Relaxed structures: SnGeSe2

Sheets with different numbers of (001) layers were taken from layered SnGeSe2, stacked as in the bulk. Indices refer to the conventional cell of the ordered crystal (P21/m). Each sheet stands free in vacuum, and its atoms and in-plane lattice relaxed.

SnGeSe2 (P21/m), relaxed in rev-vdW-DF2 (Quantum ESPRESSO):
{"group": "P2_1/m", "cell": {"a": 4.426, "b": 4.046, "c": 11.388, "beta": 90.78}, "sites": [["Ge", "2e", 0.1252, 0.25, 0.8787], ["Se", "2e", 0.0269, 0.25, 0.6534], ["Se", "2e", 0.4915, 0.25, 0.1362], ["Sn", "2e", 0.4046, 0.25, 0.3763]]}

A sheet of SnGeSe2 (P21/m), 2 layers, relaxed in rev-vdW-DF2 (Quantum ESPRESSO):
8
Lattice="4.4144 0 0 0 4.0604 0 0 0 21.6297" pbc="T T F"
Se 2.223 1.015 6.639
Ge 0.497 3.045 6.606
Se 0.137 3.045 9.131
Sn 2.617 1.015 9.363
Sn 1.948 3.045 12.267
Se 0.013 1.015 12.498
Ge 4.068 1.015 15.024
Se 2.342 3.045 14.99

A sheet of SnGeSe2 (P21/m), 4 layers, relaxed in rev-vdW-DF2 (Quantum ESPRESSO):
16
Lattice="4.4216 0 0 0 4.0517 0 0 0 33.0568" pbc="T T F"
Ge 0.497 3.039 6.618
Se 2.22 1.013 6.653
Se 0.131 3.039 9.149
Sn 2.617 1.013 9.38
Sn 1.884 3.039 12.248
Se 4.402 1.013 12.593
Se 2.308 3.039 14.979
Ge 4.004 1.013 15.158
Ge 0.72 3.039 17.899
Se 2.415 1.013 18.078
Se 0.321 3.039 20.464
Sn 2.84 1.013 20.809
Sn 2.107 3.039 23.677
Se 0.171 1.013 23.908
Ge 4.227 1.013 26.438
Se 2.503 3.039 26.404
